GdPdCd4 (Cmcm)

The starting structure is that of CaPdIn4 (Cmcm), with Ca replaced by Gd, and In replaced by Cd.

VASP relaxed the atoms and the lattice in PBE+U, with PBE PAW potentials (Pd, Cd, Gd), a 520 eV cutoff, Gaussian smearing of 0.1 eV, U = 6 eV on Gd f and 7×7×3 k-points along the computed cell's own vectors. The spins are collinear and spin–orbit coupling is left out, so no moment has an orbital part. An atom's moment is the part within a sphere round it, so the atoms' moments needn't add up to the cell's. In a test, a search of spin orders like the one below ended with antiparallel spins for three in four known antiferromagnets, and with parallel ones for seven in eight ferromagnets.

Computing times, on virtual CPUs of a shared server
Method | k-points | Work | Runs | Total CPU time
PBE+U (VASP) | 7×7×3 | 1 cell of 12 atoms, relaxed | 10 | 16 h
A total includes any relaxation, mostly from another method's geometry, and further runs for band edges, spin states, other properties or references, whose cells and meshes can differ.

The PBE+U formation energy is against the pure elements, each relaxed by the same method, and has no fitted corrections. In a test on known compounds, such values lay typically 0.05 eV per atom from measured enthalpies, and over 0.18 in one case of ten. It doesn't show whether the crystal is stable against other compounds.

Net spin moment of the 12-atom cell: PBE+U gives 14.77 μB
Formation energy: PBE+U gives −0.328 eV/atom
Volume: PBE+U gives 23.19 Å³ per atom

In PBE+U the state given has parallel spins, and no gap or one of under 0.1 eV. Its spins started with sizes of 7 μB on Gd. The crystal was first relaxed from a start with parallel spins, and two other patterns of signs were then tried at that geometry. The first state is the one given. The nearest other had antiparallel spins that cancel, and lay 8 meV per atom of Gd above it. So small a difference leaves the true order open. The relaxation kept the symmetry of the atoms and their starting spins. Any distortions of under 0.02 Å were then averaged out.

The crystal is orthorhombic (Cmcm). Its 12-atom cell in extended XYZ format, in Å:
12
Lattice="2.1032 -8.3003 0 2.1032 8.3003 0 0 0 7.9717" pbc="T T T"
Pd 2.103 -4.251 5.979
Pd 2.103 4.251 1.993
Cd 2.103 2.974 7.522
Cd 2.103 -2.974 0.45
Cd 2.103 -2.974 3.536
Cd 2.103 2.974 4.435
Cd 2.103 -7.126 5.979
Cd 2.103 7.126 1.993
Cd 2.103 0 0
Cd 2.103 0 3.986
Gd 2.103 6.185 5.979
Gd 2.103 -6.185 1.993

Spin moments in μB, in the same order of atoms:
PBE+U: 0.00 0.00 0.00 0.00 0.00 0.00 0.00 0.00 0.00 0.00 6.96 6.96